Relaxed structures: Pb2GeSiO8

In Pb2GeSiO8, every Pb atom was replaced by Zr, Hf or W. Each began in the structure of Pb2GeSiO8, and the atoms and the lattice relaxed within its symmetry.

Hf2GeSiO8 (Cmm2), held on the lattice of Pb2GeSiO8, relaxed in PBEsol (Quantum ESPRESSO):
{"group": "Cmm2", "cell": {"a": 6.527, "b": 6.554, "c": 6.239}, "sites": [["Ge", "2b", 0, 0.5, 0.7385], ["Hf", "2a", 0, 0, 0.9928], ["Hf", "2b", 0, 0.5, 0.2633], ["O", "4d", 0.1812, 0, 0.2833], ["O", "4d", 0.1921, 0, 0.725], ["O", "4e", 0, 0.2908, 0.5114], ["O", "4e", 0, 0.3155, 0.9798], ["Si", "2a", 0, 0, 0.5063]]}
